MnNiH4 (P4/mmm)

MnNiH4 was modelled from MnNiF4 (P222; itself made from MnF2 by substitution) by replacing F by H.

Method
We optimised the atoms and lattice with plane-wave PBEsol in Quantum ESPRESSO, keeping the symmetry.

Computing times, on virtual CPUs of a shared server
Method | k-points | One run
PBEsol (Quantum ESPRESSO) | 7×7×7 | 60 s on 8 CPUs
One run is the wall time to compute the 12-atom cell from scratch, at fixed geometry with those k-points, plus any analysis of its bands, orbitals and charges, which differs between methods.

The density of states is a broadened average over interpolated bands, and can be 20% or more from the value at the Fermi level itself. The formation energy's elemental references include antiferromagnetic fcc Mn. Bulk MnNiH4 was computed with one antiparallel order, which can lower its symmetry. At its relaxed geometry under PBEsol, the parallel order ends within 15 meV per magnetic atom, so the true order is left open.

Properties
Method | Formation energy (eV/atom) | Spin moment per atom (μB) | Volume per atom (Å³) | Density of states within 0.4 eV of E_F (states/eV per atom)
PBEsol | −0.035 | 0.44 | 5.63 | 0.33

It has no band gap in PBEsol, and the states at the Fermi level are mainly Mn d and Ni d. Local-orbital vdW-DF2 in the program SIESTA disagrees on the volume per atom, giving 6.48 Å³.

Structure
The crystal is tetragonal (P4/mmm). Its 12-atom cell in POSCAR format:
MnNiH4
1.0
4.0581 0 0
0 4.1017 0
0 0 4.0581
H Mn Ni
8 2 2
Direct
0.75 0.2442 0.75
0.75 0.7558 0.25
0.75 0.7558 0.75
0.75 0.2442 0.25
0.25 0.7558 0.75
0.25 0.7558 0.25
0.25 0.2442 0.75
0.25 0.2442 0.25
0 0.5 0.5
0.5 0.5 0
0 0 0
0.5 0 0.5